Relaxed structures: Pd3Ga

In Pd3Ga, every Ga atom was replaced by Al, Ge or Sn. Each began in the structure of Pd3Ga, and the atoms and the lattice relaxed within its symmetry.

Pd3Al (Pm-3m), unstable to distortion according to a learned potential, relaxed in PBE (GPAW):
{"group": "Pm-3m", "cell": {"a": 3.906}, "sites": [["Al", "1b", 0.5, 0.5, 0.5], ["Pd", "3d", 0, 0, 0.5]]}

Pd3Ge (Pm-3m), unstable to distortion according to a learned potential, relaxed in PBE (GPAW):
{"group": "Pm-3m", "cell": {"a": 3.931}, "sites": [["Ge", "1b", 0.5, 0.5, 0.5], ["Pd", "3d", 0, 0, 0.5]]}

Pd3Sn (Pm-3m), held on the lattice of Pd3Ga, relaxed in PBE (GPAW):
{"group": "Pm-3m", "cell": {"a": 3.921}, "sites": [["Pd", "3d", 0, 0, 0.5], ["Sn", "1b", 0.5, 0.5, 0.5]]}
